Orthorhombic SrScAl2 from first principles

SrScAl2 was derived from SrCaAl2 (Amm2) by replacing Ca by Sc.

Method
PBEsol: plane-wave DFT (our DFT code), gave the structure
HSE06: hybrid DFT (our DFT code), relaxed for itself

Computing times, on virtual CPUs of a shared AMD EPYC server
Method | k-points | One run
PBEsol (our DFT code) | 9×10×10 | 35 s on 1 CPU
HSE06 (our DFT code) | 7×8×8 | 44 s on 4 CPUs
One run is the wall time to compute the 4-atom cell from scratch, at fixed geometry with those k-points, plus any analysis of its bands, orbitals and charges, which differs between methods.

A machine-learned potential finds that this structure, once disturbed, distorts and gains at least 14 meV per atom. The plasma energy is the unscreened one, from the bands' slopes on the Fermi surface, which was sampled on a fine grid of its own, and not on the k-mesh. It is not the plasmon's energy, which is shifted by transitions between bands. Among metals that have been measured, Drude fits to optical data mostly come within 10% of such values for simple and noble metals. They are up to about 40% lower for transition metals and their compounds, and lower still for strongly correlated ones. The mean over directions is a root mean square. The product ρλ of resistivity and mean free path follows from the Fermi surface alone, which was sampled on a fine grid of its own, and not on the k-mesh. It assumes one mean free path λ for all electrons, and gives neither ρ nor λ by itself. The smaller it is, the less resistivity a thin film's or wire's surfaces add. As a guide to real films it is rough: among metals that have been measured, fits to resistivity against thickness match it for some, and are larger for most, at times tenfold. The mean over directions is a harmonic one. HSE06 tends to make a metal's bands too wide and its moments too large, so a GGA is often nearer to measurement.

Structure
The crystal is orthorhombic (Amm2). Its primitive cell in fractional coordinates:
a, b, c = 4.445, 6.519, 6.519 Å; α, β, γ = 31.46°, 90°, 90°
Al 0 0.2743 0.2743
Al 0.5 0.3941 0.3941
Sc 0.5 0.7086 0.7086
Sr 0 0.0128 0.0128

Stability
At 0 K, PBEsol finds no imaginary vibration at the zone centre.

Properties
Property | Method and value
Formation energy (eV/atom) | PBEsol gives −0.168, HSE06 gives −0.197
Volume per atom (Å³) | PBEsol gives 24.64, HSE06 gives 25.48
Drude plasma energy (mean over directions), in eV | PBEsol gives 2.78
Resistivity times mean free path, ρλ (mean over directions), in 10⁻¹⁶ Ω m² | PBEsol gives 26.4

It has no band gap in PBEsol, and the states at the Fermi level are mainly Sc d and Al p. It has none in HSE06 either. SOGGA11 in the program VASP has no result, as it relaxes the parent to another structure. r2SCAN in our DFT code has no result, as it relaxes the parent to another structure.